Relaxed structures: Ga3Al2P4As

In Ga3Al2P4As, a fraction x of the As atoms was replaced by Sb. Every composition used one cell of 20 atoms with 2 of these sites, and the atoms and the lattice relaxed.

Ga3Al2P4As (Cm), relaxed in PBEsol (VASP):
{"group": "Cm", "cell": {"a": 6.722, "b": 3.896, "c": 15.99, "beta": 97.96}, "sites": [["Al", "2a", 0.2009, 0, 0.6019], ["Al", "2a", 0.4993, 0.5, 0.9976], ["As", "2a", 0.4498, 0, 0.3496], ["Ga", "2a", 0.0995, 0.5, 0.8], ["Ga", "2a", 0.3017, 0.5, 0.4046], ["Ga", "2a", 0.3989, 0, 0.1954], ["P", "2a", 0.0493, 0, 0.147], ["P", "2a", 0.1495, 0.5, 0.9491], ["P", "2a", 0.2498, 0, 0.7513], ["P", "2a", 0.3512, 0.5, 0.5534]]}

Ga3Al2P4As (Cm), relaxed in r2SCAN (VASP):
{"group": "Cm", "cell": {"a": 6.732, "b": 3.897, "c": 16.013, "beta": 97.98}, "sites": [["Al", "2a", 0.0008, 0, 0.0024], ["Al", "2a", 0.2993, 0.5, 0.3982], ["As", "2a", 0.0498, 0.5, 0.6503], ["Ga", "2a", 0.101, 0.5, 0.8045], ["Ga", "2a", 0.198, 0, 0.5954], ["Ga", "2a", 0.4006, 0, 0.1999], ["P", "2a", 0.1488, 0, 0.4464], ["P", "2a", 0.2504, 0.5, 0.249], ["P", "2a", 0.3504, 0, 0.0507], ["P", "2a", 0.4507, 0.5, 0.8532]]}

Ga6Al4P8SbAs (Pm), relaxed in r2SCAN (VASP):
{"group": "Pm", "cell": {"a": 6.789, "b": 3.929, "c": 16.156, "beta": 97.98}, "sites": [["Al", "1a", 0.0004, 0, 0.994], ["Al", "1a", 0.2023, 0, 0.6022], ["Al", "1b", 0.4966, 0.5, 0.996], ["Al", "1b", 0.7013, 0.5, 0.6062], ["As", "1a", 0.4493, 0, 0.3502], ["Ga", "1a", 0.3991, 0, 0.1951], ["Ga", "1a", 0.6002, 0, 0.8014], ["Ga", "1a", 0.7896, 0, 0.4122], ["Ga", "1b", 0.1012, 0.5, 0.7987], ["Ga", "1b", 0.3148, 0.5, 0.408], ["Ga", "1b", 0.8947, 0.5, 0.1862], ["P", "1a", 0.0506, 0, 0.1418], ["P", "1a", 0.2517, 0, 0.7505], ["P", "1a", 0.6494, 0, 0.9497], ["P", "1a", 0.8507, 0, 0.5591], ["P", "1b", 0.1495, 0.5, 0.9466], ["P", "1b", 0.3549, 0.5, 0.5557], ["P", "1b", 0.5446, 0.5, 0.1442], ["P", "1b", 0.7507, 0.5, 0.7536], ["Sb", "1b", 0.9483, 0.5, 0.3486]]}

Ga3Al2P4Sb (Cm), relaxed in PBEsol (VASP) (doubtful: the cells may differ in a second way, such as a distortion that only some of them made, so their differences needn't come from the stated change):
{"group": "Cm", "cell": {"a": 6.812, "b": 3.972, "c": 16.283, "beta": 97.81}, "sites": [["Al", "2a", 0.2028, 0, 0.6076], ["Al", "2a", 0.4979, 0.5, 0.9922], ["Ga", "2a", 0.0999, 0.5, 0.8], ["Ga", "2a", 0.3073, 0.5, 0.4167], ["Ga", "2a", 0.395, 0, 0.1839], ["P", "2a", 0.0464, 0, 0.1392], ["P", "2a", 0.1486, 0.5, 0.9467], ["P", "2a", 0.2507, 0, 0.7541], ["P", "2a", 0.3534, 0.5, 0.5618], ["Sb", "2a", 0.4479, 0, 0.3477]]}

Ga3Al2P4Sb (Cm), relaxed in r2SCAN (VASP):
{"group": "Cm", "cell": {"a": 6.844, "b": 3.963, "c": 16.316, "beta": 97.98}, "sites": [["Al", "2a", 0.0027, 0, 0.0075], ["Al", "2a", 0.298, 0.5, 0.3933], ["Ga", "2a", 0.1043, 0.5, 0.8143], ["Ga", "2a", 0.1947, 0, 0.5842], ["Ga", "2a", 0.3997, 0, 0.1999], ["P", "2a", 0.1466, 0, 0.4387], ["P", "2a", 0.2489, 0.5, 0.2468], ["P", "2a", 0.3514, 0, 0.0532], ["P", "2a", 0.4533, 0.5, 0.8609], ["Sb", "2a", 0.0506, 0.5, 0.6512]]}
